Relaxed structures: Zr3TiO8

In Zr3TiO8, every O atom was replaced by S or Se. Each began in the structure of Zr3TiO8, and the atoms and the lattice relaxed within its symmetry.

Zr3TiS8 (Pmm2), relaxed in LDA (Quantum ESPRESSO):
{"group": "Pmm2", "cell": {"a": 4.255, "b": 8.635, "c": 6.188}, "sites": [["S", "1c", 0.5, 0, 0.1789], ["S", "1c", 0.5, 0, 0.7064], ["S", "1d", 0.5, 0.5, 0.221], ["S", "1d", 0.5, 0.5, 0.7117], ["S", "2g", 0, 0.2244, 0.2895], ["S", "2g", 0, 0.2464, 0.8023], ["Ti", "1a", 0, 0, 0.9944], ["Zr", "1b", 0, 0.5, 0.0022], ["Zr", "2h", 0.5, 0.2477, 0.5009]]}

Zr3TiSe8 (Pmm2), relaxed in LDA (Quantum ESPRESSO):
{"group": "Pmm2", "cell": {"a": 4.48, "b": 9.079, "c": 6.5}, "sites": [["Se", "1c", 0.5, 0, 0.1823], ["Se", "1c", 0.5, 0, 0.7069], ["Se", "1d", 0.5, 0.5, 0.2222], ["Se", "1d", 0.5, 0.5, 0.7138], ["Se", "2g", 0, 0.2255, 0.2884], ["Se", "2g", 0, 0.247, 0.7996], ["Ti", "1a", 0, 0, 0.9933], ["Zr", "1b", 0, 0.5, 0.0038], ["Zr", "2h", 0.5, 0.2484, 0.5008]]}
